Relaxed structures: InN

The amount of Cd in InN was varied, by putting it in place of one In atom in cells of 36, 16 and 8 atoms. In each cell the atoms and the lattice relaxed.

Cd substituting for In in InN (P63mc), 5.56% Cd, spin-polarized, relaxed in r2SCAN (VASP):
{"group": "R3m", "cell": {"a": 10.657, "c": 17.228}, "sites": [["Cd", "3a", 0, 0, 0.9449], ["In", "3a", 0, 0, 0.2761], ["In", "3a", 0, 0, 0.6103], ["In", "9b", 0.1109, 0.5555, 0.4441], ["In", "9b", 0.111, 0.2221, 0.111], ["In", "9b", 0.1111, 0.2221, 0.4435], ["In", "18c", 0, 0.3327, 0.9439], ["N", "3a", 0, 0, 0.0759], ["N", "3a", 0, 0, 0.4029], ["N", "3a", 0, 0, 0.7364], ["N", "9b", 0.1032, 0.5516, 0.5685], ["N", "9b", 0.11, 0.555, 0.9042], ["N", "9b", 0.111, 0.2221, 0.5699], ["N", "18c", 0.0003, 0.3335, 0.07]]}

Cd substituting for In in InN (P63mc), 12.5% Cd, relaxed in r2SCAN (VASP):
16
Lattice="-3.5492 0.0005 -5.7541 3.5492 0.0005 -5.7541 -3.5492 -6.1674 0.0005" pbc="T T T"
N -3.591 -4.077 -9.358
N -1.775 -1.031 -9.325
Cd -1.775 -5.145 -8.62
In 0.009 -2.056 -8.643
N -5.324 -5.139 -6.474
N -3.555 -2.056 -6.47
N 0.006 -2.056 -6.47
N -1.775 -5.146 -6.375
In -3.549 -4.11 -5.759
In 0 -4.11 -5.759
In -1.775 -1.027 -5.77
In 1.775 -1.026 -5.757
N -3.507 -4.077 -3.604
N -1.775 -1.082 -3.62
In -1.775 -5.135 -2.901
In -0.009 -2.057 -2.889

Cd substituting for In in InN (P63mc), 25% Cd, relaxed in r2SCAN (VASP):
8
Lattice="3.5472 0 0 -1.7736 3.072 0 0 0 11.6217" pbc="T T T"
N 0 2.048 2.107
Cd 1.774 1.024 2.931
N 1.774 1.024 5.185
In 0 2.048 5.818
N 0 2.048 8.015
In 1.774 1.024 8.696
N 1.774 1.024 10.867
In 0 2.048 11.595
